Ni2Ag2F7 (C2/m)

The starting structure is that of Na2Fe2F7 (Imm2), with Fe replaced by Ni, and Na replaced by Ag.

Method
VASP relaxed the atoms and the lattice in PBE+U, with PBE PAW potentials (F, Ni_pv, Ag), a 520 eV cutoff, Gaussian smearing of 0.05 eV, U = 6.2 eV on Ni d and 4×4×4 k-points along the computed cell's own vectors. r2SCAN was run once at that geometry, with no U, from the same starting spins. The spins are collinear and spin–orbit coupling is left out, so no moment has an orbital part. An atom's moment is the part within a sphere round it, so the atoms' moments needn't add up to the cell's. In a test, such moments on V to Ni lay typically 0.2 to 0.4 μB from measured ordered moments. In a test, a search of spin orders like the one below ended with antiparallel spins for three in four known antiferromagnets, and with parallel ones for seven in eight ferromagnets.

Computing times, on virtual CPUs of a shared Intel Xeon server
Method | k-points | Work | Runs | Total CPU time
PBE+U (VASP) | 4×4×4 | 1 cell of 22 atoms, relaxed | 12 | 20 h
r2SCAN (VASP) | 4×4×4 | 1 cell of 22 atoms, fixed geometry | 1 | 3.9 h
A total includes any relaxation, mostly from another method's geometry, and further runs for band edges, spin states, other properties or references, whose cells and meshes can differ.

The relaxed crystal lies within 0.1 Å of the higher symmetry Imma. In a test of crystals so near a higher symmetry, about one in twenty had stopped over 1 meV per atom short of its minimum. In a metal, r2SCAN tends to overstate moments. The PBE+U formation energy is against the pure elements, each relaxed by the same method but with no U on Ni. It includes the fitted corrections of Wang et al. (2021) that the Materials Project uses: −0.462 eV for each F and −2.541 eV for each Ni. In a test on known compounds, such values lay typically 0.05 eV per atom from measured enthalpies, and over 0.18 in one case of ten. It doesn't show whether the crystal is stable against other compounds.

Structure
The crystal is monoclinic, C2/m (No. 12), with a = 12.971 Å, b = 7.296 Å, c = 7.403 Å, β = 124.8°. These and the sites are of the conventional cell, and the computed one has 22 atoms.

Element | Site | Position | Spin moment in PBE+U (μB) | Spin moment in r2SCAN (μB)
F | 4i | 0.0905, 0, 0.8407 | −0.08 | −0.05
F | 4i | 0.4089, 0, 0.1587 | 0.08 | 0.04
F | 8j | 0.1177, 0.2054, 0.5617 | 0.07 | 0.10
F | 8j | 0.1165, 0.2939, 0.1749 | −0.03 | −0.03
F | 4i | 0.2513, 0, 0.4037 | 0.05 | 0.09
Ni | 2c | 0, 0, 1/2 | 1.84 | 1.79
Ni | 2b | 0, 1/2, 0 | −1.84 | −1.80
Ni | 4f | 1/4, 1/4, 1/2 | 1.84 | 1.82
Ag | 2a | 0, 0, 0 | −0.47 | −0.45
Ag | 2d | 0, 1/2, 1/2 | 0.47 | 0.43
Ag | 4e | 1/4, 1/4, 0 | 0.01 | 0.00

Results
Net spin moment of the 22-atom cell: PBE+U gives 4.00 μB, r2SCAN gives 4.10 μB
Formation energy: PBE+U gives −1.885 eV/atom
Volume: PBE+U gives 13.08 Å³ per atom

In PBE+U the state given has antiparallel spins that don't cancel, and no gap or one of under 0.1 eV. Its spins started with sizes of 1 μB on Ni. The crystal was first relaxed from a start with parallel spins, and two other patterns of signs were then tried at that geometry. The lower lay 42 meV per atom of Ni below the first state, so it was relaxed in its turn and is the one given. The first had parallel spins, with a net moment of 8.09 μB for this cell. An order that wasn't tried may lie lower. The relaxation kept the symmetry of the atoms and their starting spins. Any distortions of under 0.02 Å were then averaged out. The crystal started in the space group Imm2 and ended in C2/m. That change may belong to this one state at 0 K, and need not be seen in a sample.